Relaxed structures: MoP2

Films of MoP2 were cut with (010) or (100) faces. Each has the bulk's composition, and bare surfaces. The in-plane lattice was held at the bulk's, and all atoms relaxed.

The (010) surface of MoP2 (Cmc21), 11.1 Å film, relaxed in PBEsol (Quantum ESPRESSO):
12
Lattice="4.949 0 0 0 3.1229 0 0 0 23.102" pbc="T T F"
P 1.429 0 6.516
Mo 0.054 1.561 7.801
P 3.084 0 7.956
P 0.594 0 9.579
Mo 2.499 1.561 9.788
P 3.97 0 11.045
P 1.496 1.561 12.057
Mo 0.025 0 13.314
P 3.068 1.561 13.523
P 0.609 1.561 15.146
Mo 2.528 0 15.301
P 3.904 1.561 16.586

The (100) surface of MoP2 (Cmc21), 9.4 Å film, relaxed in PBEsol (Quantum ESPRESSO):
36
Lattice="4.949 0 0 0 11.1379 0 0 0 20.8149" pbc="T T F"
P 0.641 0.737 6.378
P 3.115 10.401 6.378
P 4.071 2.34 6.652
Mo 4.898 4.49 6.672
Mo 2.424 6.648 6.672
P 1.596 8.797 6.652
Mo 2.486 1.026 8.034
Mo 0.012 10.112 8.034
P 1.446 3.291 8.084
P 3.05 4.76 8.067
P 0.576 6.377 8.067
P 3.921 7.847 8.084
P 0.602 0.791 9.581
P 3.964 2.276 9.631
P 1.49 8.862 9.631
P 3.076 10.347 9.581
Mo 4.947 4.544 9.671
Mo 2.472 6.594 9.671
Mo 2.472 1.025 11.144
Mo 4.947 10.113 11.144
P 1.49 3.293 11.184
P 3.076 4.778 11.234
P 0.602 6.36 11.234
P 3.964 7.844 11.184
P 0.576 0.808 12.748
P 3.921 2.278 12.731
P 1.446 8.86 12.731
P 3.05 10.329 12.748
Mo 0.012 4.543 12.781
Mo 2.486 6.595 12.781
Mo 2.424 1.079 14.143
Mo 4.898 10.059 14.143
P 1.596 3.228 14.163
P 4.071 7.909 14.163
P 3.115 4.832 14.437
P 0.641 6.306 14.437
